Relaxed structures: NbAs

In NbAs, one Nb atom in 18 was replaced by Ti, Hf or W. All runs used one cell of 36 atoms, in which the atoms and the lattice relaxed.

Ti substituting for Nb in NbAs (I41md), 1 in 18, relaxed in PBEsol (VASP):
{"group": "Imm2", "cell": {"a": 10.29, "b": 10.312, "c": 11.623}, "sites": [["As", "2a", 0, 0, 0.4153], ["As", "2b", 0, 0.5, 0.6651], ["As", "4c", 0.1667, 0, 0.1651], ["As", "4c", 0.167, 0.5, 0.9154], ["As", "4d", 0, 0.1655, 0.6683], ["As", "4d", 0, 0.333, 0.4154], ["As", "8e", 0.166, 0.1652, 0.9147], ["As", "8e", 0.1668, 0.3337, 0.1654], ["Nb", "2b", 0, 0.5, 0.0836], ["Nb", "4c", 0.1666, 0.5, 0.3336], ["Nb", "4c", 0.167, 0, 0.5835], ["Nb", "4d", 0, 0.1668, 0.0837], ["Nb", "4d", 0, 0.3339, 0.8339], ["Nb", "8e", 0.1664, 0.3325, 0.5837], ["Nb", "8e", 0.1669, 0.1669, 0.3338], ["Ti", "2a", 0, 0, 0.835]]}

Hf substituting for Nb in NbAs (I41md), 1 in 18, relaxed in PBEsol (VASP):
{"group": "Imm2", "cell": {"a": 10.307, "b": 10.346, "c": 11.656}, "sites": [["As", "2a", 0, 0, 0.4158], ["As", "2b", 0, 0.5, 0.6651], ["As", "4c", 0.1661, 0, 0.1647], ["As", "4c", 0.1673, 0.5, 0.9153], ["As", "4d", 0, 0.1684, 0.665], ["As", "4d", 0, 0.3335, 0.415], ["As", "8e", 0.1671, 0.3339, 0.1659], ["As", "8e", 0.1686, 0.1698, 0.9163], ["Hf", "2a", 0, 0, 0.8352], ["Nb", "2b", 0, 0.5, 0.0836], ["Nb", "4c", 0.1671, 0, 0.5832], ["Nb", "4c", 0.1675, 0.5, 0.3341], ["Nb", "4d", 0, 0.1678, 0.0844], ["Nb", "4d", 0, 0.3345, 0.8335], ["Nb", "8e", 0.1658, 0.166, 0.3335], ["Nb", "8e", 0.1663, 0.3332, 0.5836]]}

W substituting for Nb in NbAs (I41md), 1 in 18, relaxed in PBEsol (VASP):
{"group": "Imm2", "cell": {"a": 10.296, "b": 10.312, "c": 11.576}, "sites": [["As", "2a", 0, 0, 0.2515], ["As", "2b", 0, 0.5, 0.5008], ["As", "4c", 0.1655, 0, 0.0006], ["As", "4c", 0.1664, 0.5, 0.7509], ["As", "4d", 0, 0.1672, 0.5005], ["As", "4d", 0, 0.3334, 0.251], ["As", "8e", 0.1647, 0.1655, 0.7519], ["As", "8e", 0.1671, 0.334, 0.0019], ["Nb", "2b", 0, 0.5, 0.0832], ["Nb", "4c", 0.1654, 0, 0.5837], ["Nb", "4c", 0.1671, 0.5, 0.3322], ["Nb", "4d", 0, 0.1664, 0.0822], ["Nb", "4d", 0, 0.3338, 0.8333], ["Nb", "8e", 0.1665, 0.333, 0.5825], ["Nb", "8e", 0.1673, 0.1672, 0.3326], ["W", "2a", 0, 0, 0.833]]}

W substituting for Nb in NbAs (I41md), 1 in 18, relaxed in r2SCAN+rVV10 (VASP):
{"group": "Imm2", "cell": {"a": 10.327, "b": 10.335, "c": 11.738}, "sites": [["As", "2a", 0, 0, 0.2512], ["As", "2b", 0, 0.5, 0.5004], ["As", "4c", 0.1651, 0, 0.0001], ["As", "4c", 0.1665, 0.5, 0.7504], ["As", "4d", 0, 0.1671, 0.5001], ["As", "4d", 0, 0.3335, 0.2507], ["As", "8e", 0.1644, 0.165, 0.7516], ["As", "8e", 0.1671, 0.3338, 0.0013], ["Nb", "2b", 0, 0.5, 0.0834], ["Nb", "4c", 0.1657, 0, 0.5838], ["Nb", "4c", 0.1672, 0.5, 0.3329], ["Nb", "4d", 0, 0.1664, 0.0827], ["Nb", "4d", 0, 0.3338, 0.8335], ["Nb", "8e", 0.1665, 0.333, 0.5828], ["Nb", "8e", 0.1674, 0.1673, 0.3332], ["W", "2a", 0, 0, 0.8337]]}
